Relaxed structures: ZrAs2

One point defect at a time was put into ZrAs2: As vacancy (8-fold site); As vacancy (7-fold site). The perfect cell has 24 atoms. Its lattice was held, and the atoms relaxed.

ZrAs2 (Pnma), relaxed in LDA (VASP):
{"group": "Pnma", "cell": {"a": 6.73, "b": 3.647, "c": 8.966}, "sites": [["As", "4c", 0.0817, 0.75, 0.8533], ["As", "4c", 0.1213, 0.75, 0.4573], ["Zr", "4c", 0.2289, 0.75, 0.1623]]}

A neutral As vacancy (8-fold site) in ZrAs2 (Pnma), 24-atom cell, relaxed in LDA (VASP):
23
Lattice="0 -7.2943 0 6.7302 -3.6471 0 0 3.6471 8.9662" pbc="T T T"
As 2.683 -6.518 0.328
As 2.683 -2.6 0.328
As 0.543 -4.559 1.295
As 0.566 -0.912 1.336
Zr 5.178 -6.351 1.433
Zr 5.178 -2.767 1.433
Zr 1.827 -6.374 3
Zr 1.827 -2.744 3
As 3.932 -0.912 3.1
As 3.935 -4.559 3.164
As 5.907 -6.375 4.092
As 5.907 -2.743 4.092
As 0.823 -4.559 4.862
As 0.828 -0.912 4.874
As 2.809 -6.361 5.859
As 2.809 -2.757 5.859
Zr 4.903 -0.912 5.942
Zr 4.923 -4.559 5.971
Zr 1.462 -4.559 7.538
Zr 1.531 -0.912 7.559
As 6.109 -6.347 7.69
As 6.109 -2.771 7.69
As 4.113 -0.912 8.565

A neutral As vacancy (7-fold site) in ZrAs2 (Pnma), 24-atom cell, relaxed in LDA (VASP):
23
Lattice="0 -7.2943 0 6.7302 -3.6471 0 0 3.6471 8.9662" pbc="T T T"
As 2.582 -6.376 0.422
As 2.582 -2.742 0.422
As 0.619 -4.559 1.299
Zr 5.25 -6.442 1.431
Zr 5.25 -2.676 1.431
As 0.509 -0.912 1.378
Zr 1.775 -6.43 3.039
Zr 1.775 -2.688 3.039
As 3.926 -0.912 3.178
As 5.812 -6.331 4.057
As 5.812 -2.787 4.057
As 0.798 -4.559 4.841
As 0.784 -0.912 4.875
As 2.819 -6.362 5.781
As 2.819 -2.756 5.781
Zr 4.886 -4.559 5.94
Zr 4.926 -0.912 5.954
Zr 1.529 -4.559 7.524
Zr 1.585 -0.912 7.498
As 6.203 -6.365 7.641
As 6.203 -2.753 7.641
As 4.191 -4.559 8.579
As 4.216 -0.912 8.617
